Computed properties of Mo2Al2C (P63/mmc)

Mo2Al2C was built from Mo2Ga2C (P63/mmc) by replacing Ga by Al.

Method
Structure relaxed by r2SCAN in the program VASP. Relaxed separately: the machine-learned potential PET-OMAD-S.

Computing times, on virtual CPUs of a shared Intel Xeon server
Method | k-points | One run
r2SCAN (VASP) | 13×13×2 | not given
PET-OMAD-S | n/a | under 1 s on 1 CPU
PBEsol+DMFT (w2dynamics) | 16×16×2 | 13 min on 8 CPUs
One run is the wall time to compute the 10-atom cell from scratch, at fixed geometry with those k-points, plus any analysis of its bands, orbitals and charges, which differs between methods. DMFT's k-points and times are for primitive cells, which can have fewer atoms, and one run covers its bands and all the iterations of its loop.

The formation energy's elemental references include diamond-cubic C. The density of states is a broadened average over interpolated bands, and can be 20% or more from the value at the Fermi level itself.

Structure
The crystal is hexagonal (P63/mmc). Its primitive cell in POSCAR format:
Mo2Al2C
1.0
3.0078 0 0
-1.5039 2.6048 0
0 0 18.5325
C Al Mo
2 4 4
Direct
0 0 0
0 0 0.5
0.3333 0.6667 0.6799
0.6667 0.3333 0.3201
0.6667 0.3333 0.1799
0.3333 0.6667 0.8201
0.3333 0.6667 0.0655
0.6667 0.3333 0.9345
0.6667 0.3333 0.5655
0.3333 0.6667 0.4345

Stability
At 0 K, PET-OMAD-S finds it unstable, with imaginary vibration at the zone centre (down to 87i cm⁻¹).

Properties
Property | r2SCAN | PET-OMAD-S
Formation energy (eV/atom) | −0.162 | −0.171
Volume per atom (Å³) | 14.52 | 14.29
Density of states at E_F (states/eV per atom) | 0.37 | n/a

It has no band gap in r2SCAN, and the states at the Fermi level are mainly Mo d. Dynamical mean-field theory (PBEsol+DMFT in w2dynamics; U = 3.2 eV and J = 0.53 eV on Mo d) describes the paramagnet at 600 K. Such results depend on U and J. The paramagnet is a Fermi liquid. It has a mass enhancement of 1.1 and no large unscreened d moment.